Relaxed structures: ThNBr

Superlattices of ThNBr and ThNCl were built with (100) interfaces. Each has n planes of Br and then n of Cl, and n was varied. Indices refer to the conventional cell of the ordered crystal (P4/nmm). Each stands free: its atoms and lattice relaxed, so the two kinds of layer share one in-plane lattice. The two pure crystals are given unstrained, in the same structure.

ThNBr (P4/nmm), relaxed in optB88-vdW (VASP):
{"group": "P4/nmm", "origin": 2, "cell": {"a": 4.111, "c": 7.64}, "sites": [["Br", "2c", 0.25, 0.25, 0.3667], ["N", "2a", 0.25, 0.75, 0], ["Th", "2c", 0.25, 0.25, 0.8489]]}

ThNBr (P4/nmm), relaxed in r2SCAN+SOC (our DFT code):
{"group": "P4/nmm", "origin": 2, "cell": {"a": 4.068, "c": 8.176}, "sites": [["Br", "2c", 0.25, 0.25, 0.3506], ["N", "2a", 0.25, 0.75, 0], ["Th", "2c", 0.25, 0.25, 0.8585]]}

Th2N2BrCl (P4mm), 1 + 1 superlattice, relaxed in PBEsol (our DFT code):
{"group": "P4mm", "cell": {"a": 4.053, "c": 7.191}, "sites": [["Br", "1b", 0.5, 0.5, 0.3785], ["Cl", "1a", 0, 0, 0.6342], ["N", "2c", 0, 0.5, 0.9974], ["Th", "1a", 0, 0, 0.1563], ["Th", "1b", 0.5, 0.5, 0.8363]]}

Th2N2BrCl (P4mm), 1 + 1 superlattice, relaxed in optB88-vdW (VASP):
{"group": "P4mm", "cell": {"a": 4.103, "c": 7.299}, "sites": [["Br", "1b", 0.5, 0.5, 0.3791], ["Cl", "1a", 0, 0, 0.6345], ["N", "2c", 0, 0.5, 0.9972], ["Th", "1a", 0, 0, 0.1547], ["Th", "1b", 0.5, 0.5, 0.8374]]}

Th2N2BrCl (P4mm), 1 + 1 superlattice, relaxed in r2SCAN+SOC (our DFT code):
{"group": "P4mm", "cell": {"a": 4.088, "c": 7.403}, "sites": [["Br", "1b", 0.5, 0.5, 0.3769], ["Cl", "1a", 0, 0, 0.6399], ["N", "2c", 0, 0.5, 0.9966], ["Th", "1a", 0, 0, 0.1504], ["Th", "1b", 0.5, 0.5, 0.8396]]}

Th2N2BrCl (P21/m), 2 + 2 superlattice, relaxed in PBEsol (our DFT code):
{"group": "P2_1/m", "cell": {"a": 7.156, "b": 4.056, "c": 8.119, "beta": 90.31}, "sites": [["Br", "2e", 0.3793, 0.75, 0.1306], ["Cl", "2e", 0.3674, 0.75, 0.6194], ["N", "2e", 0.0014, 0.75, 0.3757], ["N", "2e", 0.0015, 0.25, 0.1258], ["Th", "2e", 0.158, 0.25, 0.8734], ["Th", "2e", 0.1631, 0.25, 0.3786]]}

Th2N2BrCl (P21/m), 2 + 2 superlattice, relaxed in r2SCAN+SOC (our DFT code):
{"group": "P2_1/m", "cell": {"a": 7.354, "b": 4.093, "c": 8.193, "beta": 90.3}, "sites": [["Br", "2e", 0.3781, 0.75, 0.1321], ["Cl", "2e", 0.3624, 0.75, 0.6181], ["N", "2e", 0.0007, 0.75, 0.3753], ["N", "2e", 0.0009, 0.25, 0.1255], ["Th", "2e", 0.1543, 0.25, 0.8736], ["Th", "2e", 0.158, 0.25, 0.3783]]}

ThNCl (P4/nmm), relaxed in r2SCAN+SOC (our DFT code):
{"group": "P4/nmm", "origin": 2, "cell": {"a": 4.09, "c": 6.997}, "sites": [["Cl", "2c", 0.25, 0.25, 0.3778], ["N", "2a", 0.25, 0.75, 0], ["Th", "2c", 0.25, 0.25, 0.8356]]}
